Relaxed structures: In3Al2P2As3

In In3Al2P2As3, every P atom was replaced by N or Sb. Each began in the structure of In3Al2P2As3, and the atoms and the lattice relaxed within its symmetry.

In3Al2P2As3 (Imm2), relaxed in PBEsol (VASP):
{"group": "Imm2", "cell": {"a": 4.124, "b": 4.134, "c": 29.169}, "sites": [["Al", "2a", 0, 0, 0.45], ["Al", "2a", 0, 0, 0.8557], ["As", "2b", 0, 0.5, 0.2001], ["As", "2b", 0, 0.5, 0.403], ["As", "2b", 0, 0.5, 0.8093], ["In", "2a", 0, 0, 0.0441], ["In", "2a", 0, 0, 0.2543], ["In", "2a", 0, 0, 0.6457], ["P", "2b", 0, 0.5, 0.5949], ["P", "2b", 0, 0.5, 0.9929]]}

In3Al2N2As3 (Imm2), relaxed in PBEsol (VASP):
{"group": "Imm2", "cell": {"a": 3.84, "b": 3.945, "c": 26.621}, "sites": [["Al", "2b", 0, 0.5, 0.474], ["Al", "2b", 0, 0.5, 0.8652], ["As", "2a", 0, 0, 0.1859], ["As", "2a", 0, 0, 0.4204], ["As", "2a", 0, 0, 0.8118], ["In", "2b", 0, 0.5, 0.0407], ["In", "2b", 0, 0.5, 0.2473], ["In", "2b", 0, 0.5, 0.6219], ["N", "2a", 0, 0, 0.002], ["N", "2a", 0, 0, 0.5808]]}

In3Al2Sb2As3 (Imm2), relaxed in PBEsol (VASP):
{"group": "Imm2", "cell": {"a": 4.313, "b": 4.331, "c": 30.387}, "sites": [["Al", "2a", 0, 0, 0.063], ["Al", "2a", 0, 0, 0.6491], ["As", "2b", 0, 0.5, 0.1912], ["As", "2b", 0, 0.5, 0.6064], ["As", "2b", 0, 0.5, 0.7914], ["In", "2a", 0, 0, 0.2413], ["In", "2a", 0, 0, 0.4552], ["In", "2a", 0, 0, 0.8412], ["Sb", "2b", 0, 0.5, 0.0126], ["Sb", "2b", 0, 0.5, 0.3985]]}
